Relaxed structures: Ti3VSi8

Biaxial strain was applied to Ti3VSi8 in the (001) plane. Positive strain is tensile. Indices refer to the conventional cell of the ordered crystal (C222). The atoms and the rest of the lattice relaxed, so that the only stress is the imposed one.

Ti3VSi8 (C222), -2% biaxial strain in the (001) plane, relaxed in PBEsol (VASP):
{"group": "C222", "cell": {"a": 7.948, "b": 8.277, "c": 4.744}, "sites": [["Si", "4e", 0.1633, 0, 0], ["Si", "4f", 0.1678, 0.5, 0.5], ["Si", "8l", 0.086, 0.247, 0.7474], ["Ti", "2b", 0, 0.5, 0], ["Ti", "4k", 0.25, 0.25, 0.2496], ["V", "2d", 0, 0, 0.5]]}

Ti3VSi8 (C222), -1% biaxial strain in the (001) plane, relaxed in PBEsol (VASP):
{"group": "C222", "cell": {"a": 8.029, "b": 8.361, "c": 4.726}, "sites": [["Si", "4e", 0.1627, 0, 0], ["Si", "4f", 0.1674, 0.5, 0.5], ["Si", "8l", 0.0863, 0.2469, 0.7476], ["Ti", "2b", 0, 0.5, 0], ["Ti", "4k", 0.25, 0.25, 0.2494], ["V", "2d", 0, 0, 0.5]]}

Ti3VSi8 (C222), +1% biaxial strain in the (001) plane, relaxed in PBEsol (VASP):
{"group": "C222", "cell": {"a": 8.192, "b": 8.53, "c": 4.694}, "sites": [["Si", "4e", 0.1613, 0, 0], ["Si", "4f", 0.1665, 0.5, 0.5], ["Si", "8l", 0.0871, 0.2466, 0.7478], ["Ti", "2b", 0, 0.5, 0], ["Ti", "4k", 0.25, 0.25, 0.2493], ["V", "2d", 0, 0, 0.5]]}

Ti3VSi8 (C222), +2% biaxial strain in the (001) plane, relaxed in PBEsol (VASP):
{"group": "C222", "cell": {"a": 8.273, "b": 8.615, "c": 4.679}, "sites": [["Si", "4e", 0.1605, 0, 0], ["Si", "4f", 0.166, 0.5, 0.5], ["Si", "8l", 0.0875, 0.2465, 0.7479], ["Ti", "2b", 0, 0.5, 0], ["Ti", "4k", 0.25, 0.25, 0.2493], ["V", "2d", 0, 0, 0.5]]}

Ti3VSi8 (C222), +2% biaxial strain in the (001) plane, other dimensions held, relaxed in PBEsol (VASP):
{"group": "C222", "cell": {"a": 8.273, "b": 8.615, "c": 4.71}, "sites": [["Si", "4e", 0.1608, 0, 0], ["Si", "4f", 0.1661, 0.5, 0.5], ["Si", "8l", 0.0875, 0.2464, 0.7478], ["Ti", "2b", 0, 0.5, 0], ["Ti", "4k", 0.25, 0.25, 0.2493], ["V", "2d", 0, 0, 0.5]]}
